Computed properties of VMoC2 (R-3m)

VMoC2 was derived from TaMoC2 (R-3m; itself made from TaC by substitution) by replacing Ta by V.

VASP relaxed the cell in PBEsol, with PBE PAW potentials (C, V_sv, Mo_sv), a 520 eV cutoff, Gaussian smearing of 0.1 eV. A copy was also relaxed with the machine-learned potential PET-OMat-S.

Computing times, on virtual CPUs of a shared server
Method | k-points | One run
PBEsol (VASP) | 14×14×14 | 93 s on 1 CPU
SCAN (VASP) | 14×14×14 | 3.9 min on 1 CPU
PET-OMat-S | n/a | under 1 s on 1 CPU
One run is the wall time to compute the 4-atom cell from scratch, at fixed geometry with those k-points, plus any analysis of its bands, orbitals and charges, which differs between methods.

The density of states is a broadened average over interpolated bands, and can be 20% or more from the value at the Fermi level itself. The formation energy's elemental references include diamond-cubic C. The Fermi velocity is from interpolated bands, which at times puts it 10 to 20% too low.

Formation energy (eV/atom): PBEsol gives −0.240, PET-OMat-S gives −0.198
Volume per atom (Å³): PBEsol gives 9.47, PET-OMat-S gives 9.71
Bulk modulus (GPa): PET-OMat-S gives 288
Density of states at E_F (states/eV per atom): PBEsol gives 0.55
Mean Fermi velocity (10⁵ m/s): PBEsol gives 5.2

It has no band gap in PBEsol, and the states at the Fermi level are mainly V d and Mo d.

At 0 K, PET-OMat-S finds it unstable, with imaginary vibration at the zone centre (down to 61i cm⁻¹).

The crystal is trigonal (R-3m). Its primitive cell in extended XYZ format, in Å:
4
Lattice="1.4956 2.5905 0 -1.4956 2.5905 0 0 -1.727 4.8876" pbc="T T T"
C 0 0 3.601
C 0 3.454 1.287
Mo 0 0 0
V 0 1.727 2.444